Computed properties of Hf3Ru3BiP2 (P-6)

This crystal was modelled from Hf3Ru3BiAs2 (P-6; itself made from HfRuAs by substitution) by replacing As by P.

GPAW relaxed the cell in PBEsol, with GPAW's PBE PAW data sets, plane waves to 550 eV, Gaussian smearing of 0.1 eV. That geometry also served for SCAN (VASP). A copy was also relaxed with the machine-learned potential PET-OMat-S.

Computing times, on virtual CPUs of a shared server
Method | k-points | One run
PBEsol (GPAW) | 5×5×8 | 4 min on 2 CPUs
SCAN (VASP) | 5×5×8 | not given
PET-OMat-S | n/a | under 1 s on 1 CPU
One run is the wall time to compute the 9-atom cell from scratch, at fixed geometry with those k-points, plus any analysis of its bands, orbitals and charges, which differs between methods.

The density of states is a broadened average over interpolated bands, and can be 20% or more from the value at the Fermi level itself. The formation energy's elemental references include orthorhombic P.

Method | Formation energy (eV/atom) | Volume per atom (Å³) | Bulk modulus (GPa) | Density of states within 0.4 eV of E_F (states/eV per atom)
PBEsol | −0.766 | 16.27 | n/a | 0.49
PET-OMat-S | −0.680 | 16.88 | 161 | n/a
SCAN | n/a | n/a | n/a | 0.44

It has no band gap in PBEsol, and the states at the Fermi level are mainly Ru d and Hf d.

At 0 K, local-orbital PBE in the program CP2K finds no imaginary vibration at the zone centre.

The crystal is hexagonal (P-6). Its primitive cell in extended XYZ format, in Å:
9
Lattice="3.325 -5.7591 0 3.325 5.7591 0 0 0 3.8227" pbc="T T T"
P 3.325 1.92 3.823
P 3.325 -1.92 1.911
Ru 1.741 -2.084 0
Ru 4.26 -3.21 0
Ru 3.975 -0.465 0
Hf 2.657 3.627 1.911
Hf 2.181 0.488 1.911
Hf 5.137 1.645 1.911
Bi 0 0 3.823